Relaxed structures from a DFT study of C on Ge's site in GeO2 (P42/mnm)

They can include metastable forms and reference structures, such as a clean host or a free molecule. Learned potentials proposed many of the starting structures, and made any amorphous part.

A periodic cell (CGe31O64, charge +4), relaxed in HSE06:
96
Lattice="0 8.8233 -5.7402 8.8233 0 -5.7402 -8.8233 0 -5.7402" pbc="T T T"
O -1.237 7.569 -14.452
O 1.337 5.81 -14.385
O 2.994 7.497 -14.384
Ge -0.003 4.404 -14.342
Ge -4.408 8.802 -14.336
O 0.853 3.549 -12.895
O -0.822 5.314 -12.923
Ge -2.191 6.625 -12.881
Ge 2.198 6.638 -12.906
O 5.26 7.938 -12.903
O -3.552 7.964 -12.902
O 0.839 7.987 -12.886
C -0.055 0.997 -11.458
O 1.205 1.278 -11.462
O 3.012 3.018 -11.469
O -1.407 3.145 -11.453
Ge -4.376 4.381 -11.474
Ge 4.413 4.428 -11.461
Ge 0.008 4.459 -11.466
O -3.039 5.75 -11.468
O 1.365 5.767 -11.471
O -1.349 7.497 -11.467
O 3.051 7.472 -11.462
Ge 4.414 8.798 -11.468
O -5.859 7.485 -11.439
Ge 0.016 8.814 -11.41
O -0.673 0.9 -10.312
Ge -2.2 6.628 -10.051
Ge -2.296 2.289 -10.035
Ge 2.251 2.255 -9.981
O 0.846 3.515 -10.048
O -3.582 3.551 -10.015
O 5.255 3.558 -10.028
O -5.181 5.217 -10.024
O -0.823 5.295 -10.016
O 3.58 5.271 -10.034
Ge -6.448 6.431 -10.038
Ge 2.21 6.61 -10.023
Ge 6.628 6.582 -10.021
O 0.846 7.944 -9.984
O -3.588 7.96 -10.035
O 5.31 7.95 -10.049
Ge 4.416 0 -8.594
O -3.005 1.312 -8.614
O 1.335 1.27 -8.647
O 5.813 1.324 -8.556
O -1.343 3.021 -8.615
O -5.762 3.055 -8.616
O 3.048 3.057 -8.563
O 7.468 3.056 -8.566
Ge -4.393 4.388 -8.563
Ge 0.012 4.389 -8.601
Ge 4.424 4.422 -8.617
O -3.047 5.737 -8.63
O 1.399 5.7 -8.595
O 5.817 5.793 -8.586
O -1.387 7.534 -8.584
O 3.023 7.472 -8.557
Ge -0.002 8.817 -8.598
Ge -0.053 0.108 -8.452
O 3.555 0.842 -7.165
Ge -6.582 2.245 -7.21
O 0.844 3.495 -7.167
O 5.247 3.57 -7.181
O -5.261 5.264 -7.167
O -0.832 5.251 -7.17
O 3.619 5.257 -7.158
Ge 2.277 6.485 -7.15
Ge -2.23 6.551 -7.232
O -5.283 0.852 -7.146
O -0.87 0.899 -7.094
Ge -2.227 2.218 -7.146
Ge 2.223 2.191 -7.126
Ge 6.543 2.295 -7.139
O -3.569 3.548 -7.144
O 0.665 7.701 -7.121
O 0.112 7.808 -5.871
O -1.276 7.497 -5.844
Ge -4.409 0.019 -5.72
O 1.363 1.323 -5.707
O -3.063 1.352 -5.708
O 5.762 1.371 -5.723
O -1.372 3.064 -5.709
O 3.071 3.054 -5.715
Ge 0 4.354 -5.727
O 1.422 5.662 -5.7
O -3.014 5.787 -5.74
O 3.569 0.831 -4.279
O -5.289 0.872 -4.294
Ge -2.206 2.203 -4.272
Ge 2.212 2.179 -4.294
O 0.841 3.516 -4.271
O -0.834 5.284 -4.309
O -0.837 0.867 -4.245
O 1.348 1.294 -2.802
O -0.688 1.008 -1.117

A periodic cell (CGe31O64, charge +3, net moment 1 μB), relaxed in HSE06:
96
Lattice="0 8.8233 -5.7402 8.8233 0 -5.7402 -8.8233 0 -5.7402" pbc="T T T"
O 1.325 5.826 -14.398
O -1.287 7.54 -14.41
O 2.988 7.505 -14.397
Ge -4.417 8.811 -14.337
O 0.862 3.586 -12.911
O -0.839 5.301 -12.914
Ge -2.191 6.632 -12.891
Ge 2.186 6.64 -12.915
O 5.209 7.932 -12.911
O -3.549 7.971 -12.9
O 0.827 7.993 -12.913
C 0.033 0.702 -11.503
O 1.22 1.389 -11.485
O 3.018 3.03 -11.471
Ge -4.356 4.372 -11.477
Ge 4.383 4.41 -11.461
Ge 0.011 4.452 -11.465
O -3.039 5.759 -11.461
O 1.346 5.782 -11.472
O -1.348 7.494 -11.458
O 3.029 7.481 -11.47
O 7.274 7.506 -11.486
Ge 4.4 8.804 -11.466
O -1.366 3.103 -11.449
O -5.77 7.455 -11.434
Ge 0.014 8.816 -11.421
O -0.629 0.787 -10.3
Ge 2.216 2.246 -9.999
Ge -2.265 2.272 -10.043
O -3.558 3.547 -10.017
O 5.241 3.533 -10.02
O 0.857 3.558 -10.031
O -5.186 5.205 -10.027
O -0.835 5.293 -10.014
O 3.545 5.252 -10.024
Ge -6.439 6.437 -10.042
Ge -2.192 6.634 -10.026
Ge 2.202 6.619 -10.024
Ge 6.586 6.58 -10.035
O 5.24 7.938 -10.032
O -3.565 7.971 -10.022
O 0.847 7.966 -9.983
Ge 4.409 0.012 -8.596
O -2.989 1.305 -8.626
O 1.324 1.284 -8.641
O -1.329 3.018 -8.616
O 7.479 3.046 -8.569
O -5.76 3.059 -8.615
O 3.041 3.051 -8.574
Ge -4.389 4.387 -8.565
Ge 0.011 4.416 -8.59
Ge 4.423 4.406 -8.613
Ge 8.812 4.417 -8.606
O -3.046 5.746 -8.607
O 1.373 5.751 -8.572
O 5.79 5.776 -8.585
O 3.051 7.462 -8.571
Ge -0.086 0.101 -8.499
O -1.353 7.521 -8.542
O -5.281 0.856 -7.154
O 3.549 0.855 -7.165
Ge -6.606 2.246 -7.208
O -3.579 3.53 -7.155
O 0.848 3.529 -7.159
O 5.269 3.551 -7.175
O 3.609 5.238 -7.154
O -5.287 5.26 -7.18
O -0.842 5.27 -7.152
Ge 2.305 6.514 -7.15
Ge -2.249 6.571 -7.176
O -0.873 0.895 -7.113
Ge -2.225 2.221 -7.149
Ge 2.211 2.197 -7.139
Ge 6.589 2.26 -7.133
O 0.925 7.928 -7.128
O 0.408 8.114 -5.862
Ge -4.4 0.018 -5.721
O 1.351 1.339 -5.718
O -3.061 1.351 -5.714
O 5.782 1.351 -5.718
O -1.371 3.065 -5.714
O 3.072 3.058 -5.722
Ge -0.013 4.384 -5.722
O -3.092 5.712 -5.73
O 1.39 5.742 -5.701
O -5.286 0.874 -4.298
O -0.849 0.867 -4.256
O 3.56 0.852 -4.285
Ge -2.21 2.206 -4.275
Ge 2.208 2.196 -4.298
O 0.852 3.55 -4.285
O -0.858 5.276 -4.303
Ge -0.02 0.021 -2.842
O -3.002 1.318 -2.81
O 1.337 1.337 -2.834
O -0.689 0.936 -1.176

A periodic cell (CGe31O64, charge +2), relaxed in HSE06:
96
Lattice="0 8.8233 -5.7402 8.8233 0 -5.7402 -8.8233 0 -5.7402" pbc="T T T"
O 1.31 5.834 -14.409
O -1.295 7.534 -14.406
O 2.974 7.504 -14.408
O 0.87 3.617 -12.924
O -0.854 5.294 -12.915
Ge -2.194 6.633 -12.906
Ge 2.18 6.633 -12.921
O 5.171 7.935 -12.923
O -3.546 7.976 -12.905
O 0.826 7.992 -12.913
C 0.087 0.67 -11.495
O 1.197 1.525 -11.487
O 3.033 3.038 -11.474
O -1.351 3.086 -11.451
Ge -4.357 4.373 -11.481
Ge 4.373 4.391 -11.461
Ge 0.007 4.452 -11.466
O -3.047 5.764 -11.463
O 1.332 5.786 -11.473
O 7.265 7.392 -11.482
O -1.348 7.489 -11.456
O 3.022 7.471 -11.474
Ge 4.396 8.796 -11.467
O -5.721 7.419 -11.439
Ge 0.009 8.812 -11.413
O -0.602 0.767 -10.291
Ge -6.445 6.435 -10.052
Ge 6.573 6.597 -10.088
Ge -2.259 2.262 -10.044
Ge 2.209 2.254 -10.003
O -3.547 3.549 -10.022
O 5.236 3.507 -10.008
O 0.864 3.585 -10.02
O -5.193 5.197 -10.026
O 3.52 5.23 -10.018
O -0.85 5.284 -10.015
Ge -2.194 6.634 -10.013
Ge 2.201 6.61 -10.024
O 5.206 7.947 -10.025
O -3.564 7.976 -10.018
O 0.853 7.965 -9.976
Ge 4.394 0.011 -8.596
O -2.993 1.3 -8.632
O 1.321 1.287 -8.639
O -1.323 2.999 -8.621
O 3.044 3.044 -8.575
O 7.489 3.022 -8.562
O -5.755 3.055 -8.619
Ge -4.38 4.392 -8.565
Ge 0.005 4.417 -8.584
Ge 4.431 4.41 -8.616
Ge 8.803 4.418 -8.613
O -3.052 5.754 -8.592
O 1.358 5.761 -8.567
O 5.783 5.782 -8.602
O 3.066 7.444 -8.582
Ge 4.394 8.808 -8.602
Ge -0.093 0.09 -8.508
O 5.818 1.309 -8.544
O -1.349 7.509 -8.538
Ge -0.013 8.819 -8.548
O -5.29 0.85 -7.153
O 3.536 0.86 -7.163
Ge -2.228 2.212 -7.151
Ge -6.611 2.256 -7.209
O -3.587 3.506 -7.167
O 0.854 3.525 -7.157
O 5.28 3.549 -7.173
O -5.312 5.245 -7.194
O -0.86 5.225 -7.159
O 3.6 5.229 -7.158
Ge 2.297 6.526 -7.154
O -0.878 0.885 -7.116
Ge 2.205 2.197 -7.141
Ge 6.598 2.242 -7.13
Ge -2.256 6.589 -7.126
O 1.002 7.956 -7.128
O 0.613 8.214 -5.792
Ge -4.401 0.008 -5.724
O -3.065 1.341 -5.713
O 1.342 1.338 -5.717
O 5.787 1.343 -5.717
O -1.369 3.044 -5.713
O 3.074 3.055 -5.724
Ge -0.022 4.388 -5.723
O -3.156 5.653 -5.732
O 1.387 5.743 -5.704
O -5.297 0.867 -4.305
O 3.546 0.857 -4.289
Ge -2.209 2.193 -4.272
Ge 2.202 2.197 -4.299
O 0.858 3.549 -4.29
O -0.877 5.234 -4.297
O -0.85 0.852 -4.242
O 1.33 1.35 -2.833
O -0.674 0.884 -1.164

A periodic cell (CGe31O64), relaxed in HSE06:
96
Lattice="0 8.8233 -5.7402 8.8233 0 -5.7402 -8.8233 0 -5.7402" pbc="T T T"
O 0.914 7.916 -15.7
O -1.356 7.51 -14.376
Ge 0.131 8.681 -14.36
Ge 4.398 8.794 -14.331
O 0.83 3.517 -12.899
O -0.848 5.285 -12.926
Ge -2.211 6.638 -12.934
Ge 2.232 6.576 -12.909
O 0.887 7.923 -12.871
O -3.562 7.981 -12.928
O 5.254 7.973 -12.904
C -0.11 1.041 -11.481
O 1.167 1.306 -11.481
O -1.438 3.172 -11.481
Ge -4.475 4.488 -11.482
Ge -0.007 4.45 -11.482
O 1.371 5.72 -11.482
O -3.067 5.785 -11.482
O 3.082 7.431 -11.482
O -5.749 7.461 -11.482
O -1.359 7.48 -11.482
Ge -4.433 8.8 -11.482
Ge 0.001 8.812 -11.483
Ge 4.404 8.803 -11.482
O -0.719 0.982 -10.35
Ge -2.312 2.307 -10.061
O 0.83 3.518 -10.064
O 3.551 5.202 -10.069
Ge 2.233 6.575 -10.055
Ge 6.643 6.62 -10.092
O 0.888 7.922 -10.094
O 5.254 7.973 -10.059
Ge 2.226 2.222 -9.984
O 5.253 3.493 -10.027
O -3.605 3.601 -10.048
O -5.281 5.294 -10.03
O -0.847 5.286 -10.038
Ge -2.211 6.638 -10.03
Ge -6.671 6.654 -10.042
O -3.562 7.981 -10.036
O -3.026 1.32 -8.657
O 1.344 1.347 -8.613
O 5.798 1.32 -8.566
O -1.355 3.033 -8.646
O 7.47 3.032 -8.577
O -5.767 3.066 -8.633
O 3.056 3.066 -8.591
Ge -8.813 4.403 -8.609
Ge -4.414 4.447 -8.602
Ge 0.01 4.404 -8.614
Ge 4.41 4.446 -8.621
O -7.444 5.703 -8.581
O 1.38 5.703 -8.643
O -3.051 5.773 -8.594
O 5.772 5.773 -8.629
O -5.724 7.428 -8.576
O 3.099 7.428 -8.648
O -1.356 7.511 -8.588
Ge 0.132 8.68 -8.607
Ge 4.397 8.794 -8.633
O 0.913 7.916 -7.264
O -5.293 0.848 -7.182
O -0.813 0.818 -7.227
O 3.544 0.857 -7.171
Ge -6.597 2.222 -7.239
Ge -2.177 2.157 -7.189
Ge 2.196 2.206 -7.162
Ge 6.513 2.306 -7.16
O -3.571 3.493 -7.196
O 0.843 3.526 -7.181
O 5.219 3.601 -7.174
O -5.272 5.203 -7.155
O -0.853 5.222 -7.19
O 3.543 5.294 -7.194
Ge 2.151 6.655 -7.181
Ge -2.18 6.62 -7.131
O -3.042 1.309 -5.742
O 1.349 1.339 -5.742
O 5.723 1.405 -5.741
O -5.819 2.971 -5.742
O -1.342 3.015 -5.742
O 3.046 3.075 -5.742
Ge -4.365 4.362 -5.742
Ge 0.009 4.417 -5.742
O -3.092 5.68 -5.742
O 1.366 5.727 -5.742
O -1.413 7.394 -5.742
O -5.293 0.848 -4.301
O -0.812 0.818 -4.257
O 3.544 0.857 -4.313
Ge -2.176 2.157 -4.294
Ge 2.196 2.206 -4.321
O 0.843 3.526 -4.302
O -0.853 5.222 -4.293
O 1.343 1.346 -2.87
O -0.72 0.984 -1.129

A periodic cell (CGe31O64, charge +1, net moment 1 μB), relaxed in HSE06:
96
Lattice="0 8.8233 -5.7402 8.8233 0 -5.7402 -8.8233 0 -5.7402" pbc="T T T"
O 0.868 7.886 -15.717
O -1.372 7.499 -14.375
Ge 0.133 8.679 -14.357
O 0.832 3.515 -12.899
O -0.842 5.293 -12.925
Ge -2.209 6.637 -12.915
Ge 2.235 6.58 -12.909
O 0.885 7.919 -12.872
O -3.561 7.978 -12.926
O 5.3 7.96 -12.887
C -0.101 1.066 -11.483
O 1.178 1.305 -11.482
O -1.443 3.185 -11.482
Ge 0.001 4.451 -11.482
O 1.383 5.72 -11.482
O -3.065 5.78 -11.482
O 3.091 7.435 -11.482
O -5.758 7.466 -11.482
O -1.359 7.484 -11.482
O 7.425 7.493 -11.482
Ge -4.435 8.806 -11.482
Ge 0.003 8.811 -11.482
Ge 4.403 8.807 -11.482
O -0.711 1.004 -10.353
Ge -2.309 2.314 -10.063
O 0.831 3.515 -10.064
O -3.617 3.591 -10.051
O 3.571 5.217 -10.072
Ge 2.235 6.58 -10.055
O 0.885 7.919 -10.091
O 5.3 7.961 -10.077
Ge 2.226 2.219 -9.988
O 5.26 3.504 -10.031
O -5.285 5.292 -10.032
O -0.841 5.293 -10.038
Ge -2.209 6.637 -10.049
Ge 6.603 6.561 -10.025
Ge -6.67 6.652 -10.042
O -3.561 7.978 -10.038
O -3.017 1.32 -8.657
O 1.352 1.334 -8.613
O -5.773 3.063 -8.633
O -1.36 3.051 -8.641
O 3.05 3.063 -8.59
O 7.464 3.051 -8.582
Ge -8.808 4.409 -8.603
Ge -4.435 4.426 -8.608
Ge 0.016 4.409 -8.621
Ge 4.388 4.427 -8.616
O -7.435 5.7 -8.579
O 1.389 5.7 -8.644
O -3.062 5.752 -8.621
O 5.761 5.752 -8.602
O -5.723 7.44 -8.577
O 3.1 7.439 -8.646
O -1.372 7.498 -8.588
Ge 0.132 8.68 -8.606
Ge -4.413 8.8 -8.596
Ge 4.41 8.8 -8.627
O -0.807 0.815 -7.232
O 3.563 0.849 -7.172
O -5.285 0.853 -7.182
Ge -6.597 2.219 -7.236
Ge -2.171 2.157 -7.189
Ge 2.194 2.198 -7.163
Ge 6.514 2.315 -7.16
O -3.564 3.504 -7.192
O 0.833 3.529 -7.185
O 5.206 3.591 -7.172
O -5.253 5.217 -7.152
O -0.849 5.264 -7.175
O 3.538 5.292 -7.192
Ge -2.22 6.561 -7.199
Ge 2.154 6.652 -7.181
O 0.868 7.887 -7.246
O -3.033 1.312 -5.742
O 1.353 1.332 -5.742
O 5.734 1.396 -5.742
O -5.818 2.978 -5.742
O -1.338 3.026 -5.742
O 3.037 3.068 -5.742
Ge -4.373 4.353 -5.742
Ge 0.019 4.402 -5.742
Ge 4.344 4.483 -5.742
O -3.053 5.71 -5.742
O 1.364 5.722 -5.742
O -0.807 0.815 -4.251
O 3.563 0.848 -4.311
O -5.285 0.853 -4.301
Ge -2.171 2.157 -4.295
Ge 2.194 2.198 -4.321
O 0.833 3.529 -4.298
O -0.849 5.264 -4.308
O 1.353 1.334 -2.87
O -3.017 1.321 -2.826
O -0.711 1.004 -1.132

A periodic cell (CGe31O64, charge -2), relaxed in HSE06:
96
Lattice="0 8.8233 -5.7402 8.8233 0 -5.7402 -8.8233 0 -5.7402" pbc="T T T"
C -0.304 8.518 -16.728
O 0.662 7.945 -15.768
O 1.337 5.782 -14.358
O 3.008 7.508 -14.379
O -1.384 7.44 -14.259
O 0.857 3.587 -12.931
O -0.868 5.254 -12.89
Ge -2.22 6.604 -12.866
Ge 2.207 6.617 -12.924
O -3.57 7.956 -12.89
O 0.858 7.967 -12.862
O 5.281 7.974 -12.911
O -1.349 3.039 -11.473
Ge -0.002 4.388 -11.481
O -3.069 5.755 -11.454
O 1.362 5.756 -11.49
O -5.785 7.474 -11.473
O 3.072 7.474 -11.494
Ge -4.435 8.822 -11.482
O -1.36 7.464 -11.443
O 7.529 7.529 -11.262
Ge -2.196 2.164 -10.076
Ge 2.204 2.204 -10.093
O -3.556 3.548 -10.052
O 0.852 3.563 -10.051
O 5.293 3.587 -10.059
O -5.275 5.268 -10.052
O 3.587 5.293 -10.059
Ge -6.659 6.628 -10.076
Ge 2.2 6.628 -10.054
O -0.878 0.662 -10.029
O -0.86 5.256 -10.04
Ge -2.205 6.618 -10.018
Ge 6.597 6.597 -9.965
O -3.568 7.963 -10.041
O 0.86 7.972 -10.037
O 5.256 7.977 -10.033
O 5.686 1.401 -8.654
O 1.402 5.685 -8.654
O -3.042 1.337 -8.618
O 1.349 1.348 -8.607
O -1.315 3.007 -8.639
O -5.75 3.073 -8.6
O 3.054 3.054 -8.627
O 7.432 3.126 -8.645
Ge -4.413 4.411 -8.625
Ge 0.021 4.417 -8.622
Ge 4.399 4.399 -8.613
Ge 8.81 4.404 -8.607
O 5.739 5.739 -8.575
O -3.063 5.761 -8.602
O 3.127 7.431 -8.645
O -1.367 7.457 -8.593
Ge 4.404 8.81 -8.607
Ge -0.001 -0.001 -8.523
O 0.923 7.876 -7.329
O 3.556 0.847 -7.176
O -5.236 0.857 -7.191
Ge -2.206 2.208 -7.184
Ge 2.199 2.199 -7.185
Ge 6.658 2.166 -7.211
O 5.265 3.544 -7.172
O -3.519 3.583 -7.199
O 0.846 3.556 -7.176
O -5.241 5.305 -7.199
O -0.849 5.281 -7.171
O 3.544 5.265 -7.172
Ge -2.187 6.637 -7.17
Ge 2.166 6.658 -7.211
O -0.857 0.858 -7.122
Ge -6.623 2.201 -7.144
O -5.693 3.13 -5.758
O -1.349 3.073 -5.754
Ge 4.402 4.402 -5.751
Ge 0.001 0.001 -5.675
Ge 4.414 0.004 -5.734
O 5.753 1.344 -5.747
O -7.39 1.434 -5.742
O -3.067 1.362 -5.75
O 1.359 1.359 -5.736
O 3.057 3.057 -5.748
Ge -4.393 4.43 -5.75
Ge 0.004 4.414 -5.734
O -3.026 5.797 -5.749
O 1.344 5.753 -5.747
O -5.26 0.853 -4.311
O -0.851 0.86 -4.297
O 3.559 0.866 -4.306
Ge -2.195 2.2 -4.314
Ge 2.209 2.209 -4.294
O 0.866 3.559 -4.306
O -0.847 5.256 -4.293
Ge -4.407 0.021 -2.881
O 1.378 1.379 -2.871
Ge 0.027 0.027 -2.726
O -0.947 0.923 -1.587

A periodic cell (CGe31O64, charge -1, net moment 1 μB), relaxed in HSE06:
96
Lattice="0 8.8233 -5.7402 8.8233 0 -5.7402 -8.8233 0 -5.7402" pbc="T T T"
C -0.354 8.469 -16.606
O 0.655 7.953 -15.798
O 1.341 5.787 -14.368
O 3.008 7.503 -14.387
O -1.367 7.456 -14.282
O 0.854 3.59 -12.929
O -0.863 5.264 -12.9
Ge -2.212 6.611 -12.877
Ge 2.208 6.62 -12.924
O -3.559 7.96 -12.9
O 0.856 7.968 -12.87
O 5.284 7.975 -12.915
O -1.353 3.045 -11.471
Ge 0 4.396 -11.482
O -3.067 5.757 -11.466
O 1.361 5.763 -11.493
O -5.778 7.47 -11.471
O -1.356 7.468 -11.452
O 3.072 7.477 -11.496
O 7.544 7.544 -11.287
O -0.871 0.655 -10.058
Ge -2.249 2.222 -10.082
Ge 2.204 2.204 -10.095
O -3.567 3.56 -10.053
O 0.856 3.569 -10.052
O 5.294 3.592 -10.058
O -5.264 5.257 -10.054
O 3.592 5.294 -10.058
Ge -6.601 6.574 -10.082
Ge 2.2 6.631 -10.056
O -0.861 5.26 -10.044
Ge -2.208 6.616 -10.033
Ge 6.59 6.59 -9.973
O -3.564 7.962 -10.044
O 0.861 7.97 -10.025
O 5.271 7.966 -10.037
O -3.037 1.341 -8.628
O 1.338 1.337 -8.61
O 5.708 1.392 -8.649
O -1.32 3.008 -8.647
O 3.049 3.049 -8.627
O -5.752 3.072 -8.603
O 7.447 3.106 -8.638
Ge -4.418 4.405 -8.616
Ge 0.022 4.419 -8.626
Ge 4.396 4.396 -8.612
Ge 8.808 4.407 -8.609
O 1.392 5.708 -8.649
O -3.069 5.755 -8.616
O 5.751 5.751 -8.579
O 3.106 7.447 -8.638
O -1.367 7.456 -8.599
Ge 4.407 8.808 -8.608
Ge 0.009 0.009 -8.507
O 0.887 7.889 -7.265
O 3.554 0.844 -7.18
O -5.234 0.854 -7.189
Ge 6.674 2.147 -7.206
Ge -2.204 2.208 -7.184
Ge 2.2 2.2 -7.184
O 5.265 3.544 -7.181
O -3.52 3.586 -7.193
O 0.844 3.553 -7.18
O -5.238 5.304 -7.193
O -0.848 5.284 -7.175
O 3.544 5.265 -7.181
Ge -2.199 6.624 -7.203
Ge 2.147 6.674 -7.207
O -0.856 0.857 -7.129
Ge -6.628 2.196 -7.143
O -3.061 1.361 -5.753
O -5.7 3.124 -5.756
O -1.347 3.072 -5.756
Ge 4.404 4.404 -5.768
Ge -4.428 0.001 -5.742
Ge 0.002 0.002 -5.661
Ge 4.413 0.002 -5.737
O 5.745 1.349 -5.741
O -7.392 1.431 -5.74
O 1.356 1.356 -5.733
O 3.055 3.056 -5.746
Ge -4.401 4.422 -5.745
Ge 0.002 4.413 -5.738
O 1.35 5.745 -5.741
O -3.007 5.816 -5.747
O -5.255 0.856 -4.312
O -0.853 0.861 -4.285
O 3.565 0.857 -4.305
Ge -2.193 2.2 -4.316
Ge 2.208 2.208 -4.29
O 0.856 3.565 -4.305
O -0.857 5.271 -4.297
Ge -4.404 0.022 -2.886
O 1.374 1.375 -2.865
Ge 0.021 0.021 -2.721
O -0.934 0.887 -1.525

A periodic cell (CGe31O64, charge +4), relaxed in DD-RSH-CAM:
96
Lattice="0 8.8233 -5.7402 8.8233 0 -5.7402 -8.8233 0 -5.7402" pbc="T T T"
O -1.234 7.574 -14.452
O 3.004 7.479 -14.38
Ge -0.003 4.404 -14.341
Ge -4.407 8.803 -14.335
O 0.851 3.557 -12.895
O -0.822 5.312 -12.923
Ge -2.193 6.624 -12.877
Ge 2.203 6.633 -12.904
O -3.549 7.975 -12.903
O 0.841 7.992 -12.88
O 5.264 7.95 -12.904
C -0.063 1.018 -11.461
O 1.187 1.299 -11.465
O 3.005 3.004 -11.468
O -1.413 3.147 -11.453
Ge -4.379 4.381 -11.476
Ge 4.418 4.429 -11.459
Ge 0.007 4.463 -11.466
O -3.045 5.758 -11.467
O 1.367 5.771 -11.47
O -1.349 7.49 -11.465
O 3.056 7.462 -11.462
Ge 4.415 8.799 -11.469
O -5.844 7.462 -11.441
Ge 0.016 8.813 -11.407
O -0.67 0.905 -10.325
Ge -2.201 6.627 -10.051
O 5.315 7.959 -10.051
Ge -2.303 2.3 -10.035
Ge 2.245 2.254 -9.979
O 0.848 3.524 -10.046
O -3.581 3.561 -10.015
O 5.255 3.567 -10.027
O -5.183 5.202 -10.023
O -0.823 5.288 -10.018
O 3.582 5.262 -10.034
Ge -6.438 6.419 -10.038
Ge 2.215 6.607 -10.023
Ge 6.631 6.584 -10.019
O 0.851 7.948 -9.989
O -3.585 7.973 -10.033
Ge 4.415 0.001 -8.592
O -3.012 1.327 -8.612
O 1.324 1.276 -8.643
O 5.805 1.34 -8.556
O -5.762 3.046 -8.614
O -1.347 3.019 -8.614
O 3.046 3.045 -8.563
O 7.464 3.056 -8.567
Ge -4.391 4.386 -8.56
Ge 0.013 4.388 -8.601
Ge 4.422 4.421 -8.618
O -3.05 5.744 -8.629
O 1.399 5.704 -8.597
O -7.475 5.807 -8.641
O 5.819 5.804 -8.583
O -1.384 7.522 -8.591
O 3.03 7.459 -8.56
Ge 0.005 8.806 -8.605
Ge -0.053 0.109 -8.431
O 3.551 0.834 -7.165
Ge -6.586 2.245 -7.212
O 0.846 3.501 -7.165
O 5.248 3.58 -7.18
O -0.832 5.239 -7.174
O 3.612 5.244 -7.16
O -5.254 5.252 -7.162
Ge 2.278 6.481 -7.151
Ge -2.225 6.552 -7.236
O -5.288 0.842 -7.143
O -0.875 0.896 -7.086
Ge -2.228 2.22 -7.145
Ge 2.222 2.191 -7.123
Ge 6.538 2.304 -7.138
O -3.567 3.555 -7.141
O 0.661 7.702 -7.136
O -1.254 7.465 -5.866
O 0.103 7.804 -5.899
Ge -4.407 0.021 -5.72
O 1.362 1.33 -5.704
O -3.065 1.362 -5.705
O 5.757 1.388 -5.723
O 3.072 3.046 -5.714
O -1.372 3.058 -5.707
Ge -0.001 4.354 -5.727
O 1.421 5.668 -5.7
O -3.008 5.799 -5.739
O 3.569 0.821 -4.278
O -5.3 0.86 -4.293
Ge -2.206 2.204 -4.27
Ge 2.211 2.178 -4.293
O 0.841 3.523 -4.27
O -0.832 5.282 -4.306
O -0.836 0.856 -4.242
O 1.346 1.298 -2.803
O -0.688 1.014 -1.112

A periodic cell (CGe31O64, charge +3, net moment 1 μB), relaxed in DD-RSH-CAM:
96
Lattice="0 8.8233 -5.7402 8.8233 0 -5.7402 -8.8233 0 -5.7402" pbc="T T T"
O 1.335 5.823 -14.395
O -1.295 7.536 -14.407
O 2.999 7.486 -14.391
Ge -0.012 4.42 -14.343
Ge -4.415 8.81 -14.336
O 0.857 3.592 -12.911
O -0.838 5.303 -12.913
Ge -2.192 6.633 -12.883
Ge 2.187 6.636 -12.915
O 5.216 7.941 -12.906
O -3.545 7.979 -12.901
O 0.826 7.997 -12.912
C 0.06 0.688 -11.515
O 1.231 1.404 -11.493
O 3.016 3.023 -11.471
Ge -4.362 4.373 -11.48
Ge 4.384 4.406 -11.459
Ge 0.01 4.453 -11.465
O 5.729 5.717 -11.469
O -3.04 5.765 -11.459
O 1.35 5.784 -11.472
O -1.347 7.49 -11.455
O 3.033 7.47 -11.471
O 7.22 7.526 -11.484
Ge 4.395 8.805 -11.466
O -1.372 3.106 -11.447
O -5.759 7.442 -11.434
Ge 0.014 8.817 -11.418
O -0.596 0.778 -10.311
Ge 2.208 2.242 -10.004
Ge -2.272 2.284 -10.042
O 5.24 3.541 -10.017
O -3.564 3.552 -10.019
O 0.854 3.564 -10.03
O -5.188 5.191 -10.028
O 3.547 5.243 -10.023
O -0.833 5.291 -10.014
Ge -6.43 6.429 -10.044
Ge -2.191 6.635 -10.029
Ge 2.205 6.615 -10.024
Ge 6.568 6.563 -10.015
O 5.245 7.944 -10.035
O -3.562 7.981 -10.02
O 0.85 7.967 -9.986
Ge 4.411 0.011 -8.596
O -2.993 1.317 -8.626
O 1.321 1.293 -8.636
O 5.818 1.33 -8.55
O -1.334 3.022 -8.615
O 3.033 3.039 -8.574
O -5.763 3.052 -8.614
O 7.474 3.051 -8.571
Ge -4.397 4.376 -8.563
Ge 0.012 4.42 -8.591
Ge 4.41 4.396 -8.61
O -3.055 5.746 -8.614
O 1.374 5.755 -8.574
O 5.785 5.778 -8.574
O 3.061 7.452 -8.578
Ge -0.089 0.102 -8.495
O -1.358 7.506 -8.542
O -5.276 0.848 -7.153
O 3.547 0.845 -7.165
Ge -6.61 2.243 -7.204
O -3.577 3.535 -7.154
O 0.843 3.538 -7.16
O 5.265 3.554 -7.172
O -5.282 5.247 -7.177
O 3.601 5.23 -7.155
Ge 2.301 6.526 -7.151
Ge -2.266 6.553 -7.192
O -0.877 0.892 -7.113
Ge -2.225 2.221 -7.149
Ge 2.208 2.196 -7.137
Ge 6.594 2.263 -7.131
O -0.843 5.276 -7.146
O 0.942 7.945 -7.147
O 0.421 8.136 -5.883
Ge -4.398 0.019 -5.72
O 1.35 1.344 -5.716
O -3.059 1.359 -5.711
O 5.785 1.36 -5.718
O -1.371 3.063 -5.712
O 3.067 3.051 -5.722
Ge -0.011 4.383 -5.722
O 1.392 5.749 -5.702
O 3.562 0.842 -4.285
O -5.289 0.863 -4.297
O -0.846 0.857 -4.251
Ge -2.208 2.205 -4.272
Ge 2.206 2.195 -4.299
O 0.845 3.559 -4.284
O -0.858 5.285 -4.306
Ge -0.008 0.011 -2.836
O 1.345 1.345 -2.839
O -0.666 0.945 -1.181
